Computed properties of NaBiZr2O6 (P4/mmm)

This crystal was built from KScZr2O6 (P4/mmm; itself made from BaTaO3 by substitution) by replacing Sc by La, then replacing La by Bi, then replacing K by Na.

Method
VASP relaxed the cell in PBEsol, with PBE PAW potentials (O, Na_pv, Zr_sv, Bi_d), a 520 eV cutoff, Gaussian smearing of 0.02 eV. That geometry also served for the hybrid HSE06@PBE (GPAW) and rSCAN (VASP). A copy was also relaxed with the machine-learned potential SevenNet-l3i5.

Computing times, on virtual CPUs of a shared server
Method | k-points | One run
PBEsol (VASP) | 6×6×3 | not given
rSCAN (VASP) | 6×6×3 | not given
HSE06@PBE (GPAW) | 4×4×2 | 3.2 min on 4 CPUs
SevenNet-l3i5 | n/a | 1 s on 1 CPU
One run is the wall time to compute the 10-atom cell from scratch, at fixed geometry with those k-points, plus any analysis of its bands, orbitals and charges, which differs between methods.

A machine-learned potential finds that this structure, once disturbed, distorts and gains at least 136 meV per atom. Spin-orbit coupling is left out of the properties listed below, though the crystal holds Bi.

Structure
Tetragonal, P4/mmm (No. 123), with a = 4.081 Å, c = 8.261 Å
O 1c (1/2, 1/2, 0), 4i (0, 1/2, 0.217), 1d (1/2, 1/2, 1/2)
Na 1b (0, 0, 1/2)
Bi 1a (0, 0, 0)
Zr 2h (1/2, 1/2, 0.251)

Stability
At 0 K, SevenNet-l3i5 finds it unstable, with imaginary vibration at the zone centre (down to 178i cm⁻¹).

Properties
Property | Method and value
Band gap (eV) | PBEsol gives 1.85, HSE06@PBE gives 3.34, rSCAN gives 2.37
Formation energy (eV/atom) | PBEsol gives −2.573, SevenNet-l3i5 gives −2.416
Volume per atom (Å³) | PBEsol gives 13.76, SevenNet-l3i5 gives 14.34
Harmonic-mean electron mass (m_e) | PBEsol gives 0.409, rSCAN gives 0.440

In PBEsol the gap is indirect; the valence edge is mainly O p; the conduction edge is mainly Bi p.